Computed properties of Zr3Pd4BiAs3 (I222)

Zr3Pd4BiAs3 was derived from Zr3Pd4Sb4 (I-42m) by replacing Sb by As, then replacing 25% of the As by Bi in an ordered pattern.

We optimised the atoms and lattice with plane-wave r2SCAN in our DFT code, keeping the symmetry. We then ran G0W0@r2SCAN (VASP) on the result. For comparison we relaxed it with PBEsol (our DFT code).

Computing times, on virtual CPUs of a shared AMD EPYC server
Method | k-points | One run
r2SCAN (our DFT code) | 6×6×6 | 2.7 min on 1 CPU
PBEsol (our DFT code) | 6×6×6 | 85 s on 1 CPU
HSE06 (our DFT code) | 3×3×3 | 67 s on 2 CPUs
G0W0@r2SCAN (VASP) | 2×2×2 | not given
evGW@r2SCAN (VASP) | 2×2×2 | not given
One run is the wall time to compute the 11-atom cell from scratch, at fixed geometry with those k-points, plus any analysis of its bands, orbitals and charges, which differs between methods. Semilocal runs correct the energies, forces and stresses of HSE06 (our DFT code) for a coarse k-mesh, and a single run's time leaves them out.

The G0W0@r2SCAN gap is rough, as its basis and k-mesh aren't fully converged. Spin-orbit coupling is left out of the properties listed below, though the crystal holds Bi.

Band gap (eV): r2SCAN gives 0.68, G0W0@r2SCAN gives 0.91, PBEsol gives 0.57
Formation energy (eV/atom): r2SCAN gives −0.749, PBEsol gives −0.668
Volume per atom (Å³): r2SCAN gives 21.36, PBEsol gives 20.89
Bulk modulus (GPa): PBEsol gives 115
Harmonic-mean electron mass (m_e): r2SCAN gives 0.426, PBEsol gives 0.392

In r2SCAN the gap is indirect; the valence edge is mainly Zr d; the conduction edge is mainly Zr d and Pd d. evGW@r2SCAN tends to overestimate gaps. The self-consistent evGW@r2SCAN in the program VASP gives a band gap of 1.00 eV.

At 0 K, r2SCAN finds no imaginary vibration at the zone centre. Its r2SCAN energy of mixing from Zr3Pd4As4 and Zr3Pd4Bi4 in the I-42m structure is +23 meV/atom.

data_Zr3Pd4BiAs3
_symmetry_space_group_name_H-M 'I222'
_symmetry_Int_Tables_number 23
_cell_length_a 5.985
_cell_length_b 6.302
_cell_length_c 12.459
_cell_angle_alpha 90
_cell_angle_beta 90
_cell_angle_gamma 90
loop_
_atom_site_label
_atom_site_fract_x
_atom_site_fract_y
_atom_site_fract_z
Zr1 0 0 0
Zr2 0.5 0 0.2499
Pd1 0.2526 0.2391 0.1311
Bi1 0 0.5 0
As1 0.5 0 0
As2 0 0 0.2527